Relaxed structures: Zn4Ga2O7

In Zn4Ga2O7, every Zn atom was replaced by Mg, Cu or Cd. Each began in the structure of Zn4Ga2O7, and the atoms and the lattice relaxed within its symmetry.

Cd4Ga2O7 (P63/mmc), held on the lattice of Zn4Ga2O7, relaxed in PBEsol (Quantum ESPRESSO):
{"group": "P6_3/mmc", "cell": {"a": 3.197, "c": 32.879}, "sites": [["Cd", "4e", 0, 0, 0.1698], ["Cd", "4f", "1/3", "2/3", 0.0842], ["Ga", "2a", 0, 0, 0], ["Ga", "2c", "1/3", "2/3", 0.25], ["O", "2b", 0, 0, 0.25], ["O", "4e", 0, 0, 0.1092], ["O", "4f", "1/3", "2/3", 0.0232], ["O", "4f", "1/3", "2/3", 0.1947]]}
